Computed properties of In5Al (C2/m)

In5Al was derived from In5Sn (C2/m) by replacing Sn by Al.

Structure relaxed by PBEsol in a DFT program. Relaxed separately: the hybrid HSE06.

Computing times, on virtual CPUs of a shared Intel Xeon server
Method | k-points | One run
PBEsol | 8×8×7 | 92 s on 1 CPU
HSE06 | 7×7×6 | 69 s on 6 CPUs
HSE12s | 7×7×6 | 98 s on 6 CPUs
One run is the wall time to compute the 6-atom cell from scratch, at fixed geometry with those k-points, plus any analysis of its bands, orbitals and charges, which differs between methods.

The plasma energy is the unscreened one, from the bands' slopes on the Fermi surface, which was sampled on a fine grid of its own, and not on the k-mesh. It is not the plasmon's energy, which is shifted by transitions between bands. Among metals that have been measured, Drude fits to optical data mostly come within 10% of such values for simple and noble metals. They are up to about 40% lower for transition metals and their compounds, and lower still for strongly correlated ones. The mean over directions is a root mean square. The product ρλ of resistivity and mean free path follows from the Fermi surface alone, which was sampled on a fine grid of its own, and not on the k-mesh. It assumes one mean free path λ for all electrons, and gives neither ρ nor λ by itself. The smaller it is, the less resistivity a thin film's or wire's surfaces add. As a guide to real films it is rough: among metals that have been measured, fits to resistivity against thickness match it for some, and are larger for most, at times tenfold. The mean over directions is a harmonic one. HSE06 tends to make a metal's bands too wide and its moments too large, so a GGA is often nearer to measurement.

Property | Method and value
Formation energy (eV/atom) | PBEsol gives 0.073, HSE06 gives 0.078
Volume per atom (Å³) | PBEsol gives 24.16, HSE06 gives 25.09
Drude plasma energy (mean over directions), in eV | PBEsol gives 10.59
Resistivity times mean free path, ρλ (mean over directions), in 10⁻¹⁶ Ω m² | PBEsol gives 6.85

It has no band gap in PBEsol, and the states at the Fermi level are mainly In p and In s. It has none in HSE06 or HSE12s either. The machine-learned potential SevenNet-l3i5 has no result, as it relaxes the crystal to another structure.

At 0 K, PBEsol finds almost no stiffness against one strain. In PBEsol it is unstable against its elements.

data_In5Al
_symmetry_space_group_name_H-M 'C2/m'
_symmetry_Int_Tables_number 12
_cell_length_a 5.53
_cell_length_b 9.757
_cell_length_c 5.648
_cell_angle_alpha 90
_cell_angle_beta 107.97
_cell_angle_gamma 90
loop_
_atom_site_label
_atom_site_fract_x
_atom_site_fract_y
_atom_site_fract_z
In1 0 0 0
In2 0 0.3374 0
In3 0 0.1667 0.5
Al1 0 0.5 0.5